Relaxed structures: GaAl2Sb3

Biaxial strain was applied to GaAl2Sb3 in the (10-10) plane. Positive strain is tensile. Indices refer to the conventional cell of the ordered crystal (P3m1). On the cubic axes of the simpler crystal in which Al and Ga aren't told apart, (10-10) is of the type {211}. The atoms and the rest of the lattice relaxed, so that the only stress is the imposed one.

GaAl2Sb3 (P3m1), +0.8% biaxial strain in the (10-10) plane, relaxed in PBEsol (VASP):
{"group": "Cm", "cell": {"a": 7.496, "b": 4.386, "c": 10.728, "beta": 90.23}, "sites": [["Al", "2a", 0.3329, 0, 0.666], ["Al", "2a", 0.4994, 0.5, 0.001], ["Ga", "2a", 0.1662, 0.5, 0.3338], ["Sb", "2a", 0.0004, 0, 0.251], ["Sb", "2a", 0.1673, 0.5, 0.5819], ["Sb", "2a", 0.3338, 0, 0.9164]]}

GaAl2Sb3 (P3m1), +1.6% biaxial strain in the (10-10) plane, relaxed in PBEsol (VASP):
{"group": "Cm", "cell": {"a": 7.458, "b": 4.421, "c": 10.813, "beta": 90.45}, "sites": [["Al", "2a", 0.3324, 0, 0.6663], ["Al", "2a", 0.4988, 0.5, 0.0013], ["Ga", "2a", 0.1657, 0.5, 0.334], ["Sb", "2a", 0.0009, 0, 0.2508], ["Sb", "2a", 0.1679, 0.5, 0.5816], ["Sb", "2a", 0.3343, 0, 0.9161]]}

GaAl2Sb3 (P3m1), +2.4% biaxial strain in the (10-10) plane, relaxed in PBEsol (VASP):
{"group": "Cm", "cell": {"a": 7.421, "b": 4.455, "c": 10.899, "beta": 90.66}, "sites": [["Al", "2a", 0.0018, 0, 0.9984], ["Al", "2a", 0.168, 0.5, 0.3335], ["Ga", "2a", 0.3348, 0, 0.6657], ["Sb", "2a", 0.1653, 0.5, 0.0842], ["Sb", "2a", 0.3315, 0, 0.4187], ["Sb", "2a", 0.4987, 0.5, 0.7495]]}

GaAl2Sb3 (P3m1), +2.4% biaxial strain in the (10-10) plane, other dimensions held, relaxed in PBEsol (VASP):
{"group": "Cm", "cell": {"a": 7.536, "b": 4.455, "c": 10.899, "beta": 90.0}, "sites": [["Al", "2a", 0.0013, 0, 0.9989], ["Al", "2a", 0.1678, 0.5, 0.3338], ["Ga", "2a", 0.3342, 0, 0.6661], ["Sb", "2a", 0.1656, 0.5, 0.0838], ["Sb", "2a", 0.3322, 0, 0.4182], ["Sb", "2a", 0.4989, 0.5, 0.7493]]}
